Relaxed structures: MnPd2Ge

Biaxial strain was applied to MnPd2Ge in the (001) plane. Positive strain is tensile. Indices refer to the conventional cell of the ordered crystal (Fm-3m). The atoms and the rest of the lattice relaxed, so that the only stress is the imposed one.

MnPd2Ge (Fm-3m), spin-polarized, unstable to distortion according to a learned potential, relaxed in PBEsol (VASP):
{"group": "Fm-3m", "cell": {"a": 6.121}, "sites": [["Ge", "4a", 0, 0, 0], ["Mn", "4b", 0, 0, 0.5], ["Pd", "8c", 0.25, 0.25, 0.25]]}

MnPd2Ge (Fm-3m), -1.5% biaxial strain in the (001) plane, spin-polarized, relaxed in PBEsol (VASP):
{"group": "I4/mmm", "cell": {"a": 4.263, "c": 6.308}, "sites": [["Ge", "2a", 0, 0, 0], ["Mn", "2b", 0, 0, 0.5], ["Pd", "4d", 0, 0.5, 0.25]]}

MnPd2Ge (Fm-3m), +1.5% biaxial strain in the (001) plane, spin-polarized, relaxed in PBEsol (VASP):
{"group": "I4/mmm", "cell": {"a": 4.393, "c": 5.949}, "sites": [["Ge", "2a", 0, 0, 0], ["Mn", "2b", 0, 0, 0.5], ["Pd", "4d", 0, 0.5, 0.25]]}

MnPd2Ge (Fm-3m), +3% biaxial strain in the (001) plane, spin-polarized, relaxed in PBEsol (VASP):
{"group": "I4/mmm", "cell": {"a": 4.458, "c": 5.778}, "sites": [["Ge", "2a", 0, 0, 0], ["Mn", "2b", 0, 0, 0.5], ["Pd", "4d", 0, 0.5, 0.25]]}

MnPd2Ge (Fm-3m), +3% biaxial strain in the (001) plane, other dimensions held, spin-polarized, relaxed in PBEsol (VASP):
{"group": "I4/mmm", "cell": {"a": 4.458, "c": 6.121}, "sites": [["Ge", "2a", 0, 0, 0], ["Mn", "2b", 0, 0, 0.5], ["Pd", "4d", 0, 0.5, 0.25]]}
